Relaxed structures: AlBNP

One point defect at a time was put into strained AlBNP: B vacancy; P vacancy; B-on-P antisite. The perfect cell has 48 atoms. Its lattice was held, and the atoms relaxed.

AlBNP (P-6m2), under +1.5% of biaxial strain in the (0001) plane (on the ordered crystal's own axes), relaxed in PBE+D3(BJ) (Quantum ESPRESSO):
{"group": "P-6m2", "cell": {"a": 3.208, "c": 6.458}, "sites": [["Al", "1d", "1/3", "2/3", 0.5], ["B", "1a", 0, 0, 0], ["N", "1f", "2/3", "1/3", 0.5], ["P", "1c", "1/3", "2/3", 0]]}

A neutral B vacancy in AlBNP (P-6m2), under +1.5% of biaxial strain in the (0001) plane (on the ordered crystal's own axes), 48-atom cell, spin-polarized, relaxed in PBE+D3(BJ) (Quantum ESPRESSO):
{"group": "R32", "cell": {"a": 11.114, "c": 19.373}, "sites": [["Al", "9e", 0, 0.1669, 0.5], ["Al", "9e", 0, 0.6669, 0.5], ["Al", "18f", 0.0001, 0.1674, 0.1607], ["B", "6c", 0, 0, 0.3324], ["B", "9d", 0, 0.5006, 0], ["B", "18f", 0.0027, 0.4999, 0.6666], ["N", "9e", 0, 0.3331, 0.5], ["N", "9e", 0, 0.8334, 0.5], ["N", "18f", 0.0001, 0.8334, 0.8365], ["P", "9d", 0, 0.1594, 0], ["P", "9d", 0, 0.6671, 0], ["P", "18f", 0.0003, 0.1676, 0.6669]]}

A neutral P vacancy in AlBNP (P-6m2), under +1.5% of biaxial strain in the (0001) plane (on the ordered crystal's own axes), 48-atom cell, spin-polarized, relaxed in PBE+D3(BJ) (Quantum ESPRESSO):
47
Lattice="3.2082 -5.5568 6.4577 3.2082 5.5568 6.4577 -6.4164 0 6.4577" pbc="T T T"
N 1.555 -0.95 3.231
N -0.053 1.824 3.237
Al -1.654 0.894 3.265
Al 1.546 0.897 3.254
P 1.675 0.865 6.432
P 1.617 -4.599 6.454
B 1.684 -2.75 6.463
B -1.652 -2.619 6.468
P 0.041 -1.82 6.464
P -3.272 -1.562 6.455
B 0.015 0.026 6.459
B -3.38 0.46 6.462
P -1.584 1.015 6.472
B 1.668 2.744 6.456
N -3.267 1.827 9.649
N -0.056 -3.734 9.731
Al -3.255 -1.874 9.69
Al -0.052 -1.873 9.724
Al 3.158 -1.877 9.676
N 1.554 -0.952 9.695
N -1.652 -0.948 9.69
N 4.758 -0.949 9.676
Al -1.653 0.9 9.657
Al 1.554 0.903 9.69
Al 4.762 0.902 9.69
N -0.052 1.83 9.686
N 3.159 1.829 9.69
Al -0.052 3.682 9.705
Al 3.157 3.681 9.691
N 1.553 4.603 9.704
B -1.296 -3.149 12.918
B 1.734 -2.698 12.919
P -2.993 -2.045 12.925
P 0.083 -1.871 12.909
P 3.307 -1.79 12.919
B -3.099 -0.113 12.912
B 0.026 0.008 12.922
B 6.351 -0.032 12.919
B 3.205 0.081 12.924
P -1.561 0.954 12.917
P 1.582 1.026 12.949
B -1.545 2.841 12.918
P -3.179 3.709 12.926
Al -0.057 -1.871 16.115
N 1.548 -0.95 16.143
Al 1.545 0.899 16.126
N -0.05 1.83 16.15

A neutral B-on-P antisite in AlBNP (P-6m2), under +1.5% of biaxial strain in the (0001) plane (on the ordered crystal's own axes), 48-atom cell, relaxed in PBE+D3(BJ) (Quantum ESPRESSO):
{"group": "R32", "cell": {"a": 11.114, "c": 19.373}, "sites": [["Al", "3b", 0, 0, 0.5], ["Al", "6c", 0, 0, 0.1673], ["Al", "9e", 0, 0.5008, 0.5], ["Al", "18f", 0, 0.5002, 0.1681], ["B", "3a", 0, 0, 0], ["B", "9d", 0, 0.3334, 0], ["B", "9d", 0, 0.8456, 0], ["B", "18f", 0.002, 0.8332, 0.6673], ["N", "9e", 0, 0.1668, 0.5], ["N", "9e", 0, 0.667, 0.5], ["N", "18f", 0.0003, 0.1666, 0.834], ["P", "6c", 0, 0, 0.3303], ["P", "9d", 0, 0.5005, 0], ["P", "18f", 0.0047, 0.5034, 0.6672]]}
